Relaxed structures: SnSiGe2

Biaxial strain was applied to SnSiGe2 in the (001) plane. Positive strain is tensile. The atoms and the rest of the lattice relaxed, so that the only stress is the imposed one.

SnSiGe2 (I-42d), -1% biaxial strain in the (001) plane, relaxed in PBEsol (GPAW):
{"group": "I-42d", "cell": {"a": 5.773, "c": 11.674}, "sites": [["Ge", "8d", 0.2171, 0.75, 0.125], ["Si", "4a", 0, 0, 0], ["Sn", "4b", 0, 0, 0.5]]}

SnSiGe2 (I-42d), -2% biaxial strain in the (001) plane, relaxed in PBEsol (GPAW):
{"group": "I-42d", "cell": {"a": 5.714, "c": 11.771}, "sites": [["Ge", "8d", 0.2169, 0.75, 0.125], ["Si", "4a", 0, 0, 0], ["Sn", "4b", 0, 0, 0.5]]}

SnSiGe2 (I-42d), -3% biaxial strain in the (001) plane, relaxed in PBEsol (GPAW):
{"group": "I-42d", "cell": {"a": 5.656, "c": 11.868}, "sites": [["Ge", "8d", 0.2166, 0.75, 0.125], ["Si", "4a", 0, 0, 0], ["Sn", "4b", 0, 0, 0.5]]}

SnSiGe2 (I-42d), -3% biaxial strain in the (001) plane, other dimensions held, relaxed in PBEsol (GPAW):
{"group": "I-42d", "cell": {"a": 5.656, "c": 11.575}, "sites": [["Ge", "8d", 0.2166, 0.75, 0.125], ["Si", "4a", 0, 0, 0], ["Sn", "4b", 0, 0, 0.5]]}
